Relaxed structures: Hf2Si

In Hf2Si, one Hf atom in 16 was replaced by Na or Y. All runs used one cell of 24 atoms, in which the atoms and the lattice relaxed.

Na substituting for Hf in Hf2Si (I4/mcm), 1 in 16, relaxed in r2SCAN (VASP):
{"group": "Imm2", "cell": {"a": 9.318, "b": 10.376, "c": 9.253}, "sites": [["Hf", "2a", 0, 0, 0.1612], ["Hf", "2b", 0, 0.5, 0.1588], ["Hf", "2b", 0, 0.5, 0.8429], ["Hf", "4c", 0.1554, 0.5, 0.5004], ["Hf", "4c", 0.1585, 0, 0.4967], ["Hf", "4d", 0, 0.2481, 0.3434], ["Hf", "4d", 0, 0.2517, 0.6576], ["Hf", "8e", 0.1576, 0.2542, 0.0011], ["Na", "2a", 0, 0, 0.8429], ["Si", "8e", 0.2476, 0.3724, 0.2501], ["Si", "8e", 0.2488, 0.125, 0.2483]]}

Na substituting for Hf in Hf2Si (I4/mcm), 1 in 16, relaxed in PBEsol (GPAW):
{"group": "Imm2", "cell": {"a": 9.265, "b": 10.352, "c": 9.223}, "sites": [["Hf", "2a", 0, 0, 0.1619], ["Hf", "2b", 0, 0.5, 0.1587], ["Hf", "2b", 0, 0.5, 0.8426], ["Hf", "4c", 0.156, 0.5, 0.5006], ["Hf", "4c", 0.1589, 0, 0.4971], ["Hf", "4d", 0, 0.2481, 0.3436], ["Hf", "4d", 0, 0.252, 0.6573], ["Hf", "8e", 0.1579, 0.2539, 0.0009], ["Na", "2a", 0, 0, 0.8432], ["Si", "8e", 0.2474, 0.3727, 0.2498], ["Si", "8e", 0.2489, 0.125, 0.2484]]}

Y substituting for Hf in Hf2Si (I4/mcm), 1 in 16, relaxed in r2SCAN (VASP):
{"group": "Imm2", "cell": {"a": 9.356, "b": 10.381, "c": 9.286}, "sites": [["Hf", "2a", 0, 0, 0.1614], ["Hf", "2b", 0, 0.5, 0.1566], ["Hf", "2b", 0, 0.5, 0.8429], ["Hf", "4c", 0.1547, 0.5, 0.5002], ["Hf", "4c", 0.1573, 0, 0.4985], ["Hf", "4d", 0, 0.2484, 0.3428], ["Hf", "4d", 0, 0.2518, 0.6559], ["Hf", "8e", 0.1569, 0.2528, 0.0008], ["Si", "8e", 0.246, 0.3724, 0.2496], ["Si", "8e", 0.2497, 0.1248, 0.249], ["Y", "2a", 0, 0, 0.8466]]}

Y substituting for Hf in Hf2Si (I4/mcm), 1 in 16, relaxed in PBEsol (GPAW):
{"group": "Imm2", "cell": {"a": 9.307, "b": 10.352, "c": 9.24}, "sites": [["Hf", "2a", 0, 0, 0.1616], ["Hf", "2b", 0, 0.5, 0.1568], ["Hf", "2b", 0, 0.5, 0.8426], ["Hf", "4c", 0.155, 0.5, 0.5002], ["Hf", "4c", 0.1575, 0, 0.4988], ["Hf", "4d", 0, 0.2483, 0.3426], ["Hf", "4d", 0, 0.2515, 0.6562], ["Hf", "8e", 0.1571, 0.2527, 0.0007], ["Si", "8e", 0.2463, 0.3728, 0.2497], ["Si", "8e", 0.2498, 0.1248, 0.2489], ["Y", "2a", 0, 0, 0.8464]]}
